Relaxed structures: In4SiGe3O14

A uniaxial stress strained In4SiGe3O14 along [1-100]. Positive strain is tensile. Indices refer to the conventional cell of the ordered crystal (R-3m). On the cubic axes of the simpler crystal in which Si and Ge aren't told apart, [1-100] is of the type <211>. The atoms and the rest of the lattice relaxed, so that the only stress is the imposed one.

In4SiGe3O14 (R-3m), -1% uniaxial strain along [1-100], relaxed in PBE:
{"group": "C2/m", "cell": {"a": 11.927, "b": 6.982, "c": 6.866, "beta": 125.1}, "sites": [["Ge", "2b", 0, 0.5, 0], ["Ge", "4e", 0.25, 0.25, 0], ["In", "2a", 0, 0, 0], ["In", "2c", 0, 0, 0.5], ["In", "4f", 0.25, 0.25, 0.5], ["O", "4i", 0.0701, 0.5, 0.328], ["O", "4i", 0.1272, 0, 0.3787], ["O", "4i", 0.1659, 0, 0.91], ["O", "8j", 0.1216, 0.3084, 0.6705], ["O", "8j", 0.1283, 0.2959, 0.0899], ["Si", "2d", 0, 0.5, 0.5]]}

In4SiGe3O14 (R-3m), -2% uniaxial strain along [1-100], relaxed in PBE:
{"group": "C2/m", "cell": {"a": 11.807, "b": 7.007, "c": 6.845, "beta": 124.58}, "sites": [["Ge", "2b", 0, 0.5, 0], ["Ge", "4e", 0.25, 0.25, 0], ["In", "2a", 0, 0, 0], ["In", "2c", 0, 0, 0.5], ["In", "4f", 0.25, 0.25, 0.5], ["O", "4i", 0.0697, 0.5, 0.3272], ["O", "4i", 0.1278, 0, 0.3778], ["O", "4i", 0.1653, 0, 0.9103], ["O", "8j", 0.1223, 0.3083, 0.67], ["O", "8j", 0.128, 0.2966, 0.0895], ["Si", "2d", 0, 0.5, 0.5]]}

In4SiGe3O14 (R-3m), -3% uniaxial strain along [1-100], relaxed in PBE:
{"group": "C2/m", "cell": {"a": 11.687, "b": 7.033, "c": 6.826, "beta": 124.05}, "sites": [["Ge", "2b", 0, 0.5, 0], ["Ge", "4e", 0.25, 0.25, 0], ["In", "2a", 0, 0, 0], ["In", "2c", 0, 0, 0.5], ["In", "4f", 0.25, 0.25, 0.5], ["O", "4i", 0.0694, 0.5, 0.3266], ["O", "4i", 0.1284, 0, 0.3769], ["O", "4i", 0.1649, 0, 0.9107], ["O", "8j", 0.1228, 0.3083, 0.6695], ["O", "8j", 0.1277, 0.2973, 0.089], ["Si", "2d", 0, 0.5, 0.5]]}

In4SiGe3O14 (R-3m), -3% uniaxial strain along [1-100], other dimensions held, relaxed in PBE:
{"group": "C2/m", "cell": {"a": 11.686, "b": 6.956, "c": 6.822, "beta": 124.82}, "sites": [["Ge", "2b", 0, 0.5, 0], ["Ge", "4e", 0.25, 0.25, 0], ["In", "2a", 0, 0, 0], ["In", "2c", 0, 0, 0.5], ["In", "4f", 0.25, 0.25, 0.5], ["O", "4i", 0.0711, 0.5, 0.3285], ["O", "4i", 0.1276, 0, 0.3774], ["O", "4i", 0.1652, 0, 0.91], ["O", "8j", 0.122, 0.3082, 0.6703], ["O", "8j", 0.1279, 0.2962, 0.0893], ["Si", "2d", 0, 0.5, 0.5]]}
